Relaxed structures: La

Hydrostatic pressure was applied to La. The atoms and the lattice relaxed at each pressure.

La (Im-3m), unstable to distortion according to a learned potential, relaxed in LDA (Quantum ESPRESSO):
{"group": "Im-3m", "cell": {"a": 4.062}, "sites": [["La", "2a", 0, 0, 0]]}

La (Im-3m), unstable to distortion according to a learned potential, relaxed in SCAN (GPAW):
{"group": "Im-3m", "cell": {"a": 4.239}, "sites": [["La", "2a", 0, 0, 0]]}

La (Im-3m), unstable to distortion according to a learned potential, relaxed in PBE (CP2K):
{"group": "Im-3m", "cell": {"a": 4.28}, "sites": [["La", "2a", 0, 0, 0]]}

La (Im-3m), at 1 GPa, relaxed in r2SCAN (VASP):
{"group": "Im-3m", "cell": {"a": 4.205}, "sites": [["La", "2a", 0, 0, 0]]}

La (Im-3m), at 1 GPa, relaxed in PBEsol (GPAW):
{"group": "Im-3m", "cell": {"a": 4.076}, "sites": [["La", "2a", 0, 0, 0]]}

La (Im-3m), at 1 GPa, relaxed in LDA (Quantum ESPRESSO):
{"group": "Im-3m", "cell": {"a": 4.022}, "sites": [["La", "2a", 0, 0, 0]]}

La (Im-3m), at 1 GPa, relaxed in SCAN (GPAW):
{"group": "Im-3m", "cell": {"a": 4.192}, "sites": [["La", "2a", 0, 0, 0]]}

La (Im-3m), at 1 GPa, relaxed in PBE (CP2K):
{"group": "Im-3m", "cell": {"a": 4.232}, "sites": [["La", "2a", 0, 0, 0]]}

La (Im-3m), at 2 GPa, relaxed in r2SCAN (VASP):
{"group": "Im-3m", "cell": {"a": 4.157}, "sites": [["La", "2a", 0, 0, 0]]}

La (Im-3m), at 2 GPa, relaxed in PBEsol (GPAW):
{"group": "Im-3m", "cell": {"a": 4.035}, "sites": [["La", "2a", 0, 0, 0]]}

La (Im-3m), at 2 GPa, relaxed in LDA (Quantum ESPRESSO):
{"group": "Im-3m", "cell": {"a": 3.982}, "sites": [["La", "2a", 0, 0, 0]]}

La (Im-3m), at 2 GPa, relaxed in SCAN (GPAW):
{"group": "Im-3m", "cell": {"a": 4.149}, "sites": [["La", "2a", 0, 0, 0]]}

La (Im-3m), at 2 GPa, relaxed in PBE (CP2K):
{"group": "Im-3m", "cell": {"a": 4.187}, "sites": [["La", "2a", 0, 0, 0]]}

La (Im-3m), at 4 GPa, relaxed in r2SCAN (VASP):
{"group": "Im-3m", "cell": {"a": 4.069}, "sites": [["La", "2a", 0, 0, 0]]}

La (Im-3m), at 4 GPa, relaxed in PBEsol (GPAW):
{"group": "Im-3m", "cell": {"a": 3.96}, "sites": [["La", "2a", 0, 0, 0]]}

La (Im-3m), at 4 GPa, relaxed in LDA (Quantum ESPRESSO):
{"group": "Im-3m", "cell": {"a": 3.909}, "sites": [["La", "2a", 0, 0, 0]]}

La (Im-3m), at 4 GPa, relaxed in SCAN (GPAW):
{"group": "Im-3m", "cell": {"a": 4.071}, "sites": [["La", "2a", 0, 0, 0]]}

La (Im-3m), at 4 GPa, relaxed in PBE (CP2K):
{"group": "Im-3m", "cell": {"a": 4.107}, "sites": [["La", "2a", 0, 0, 0]]}
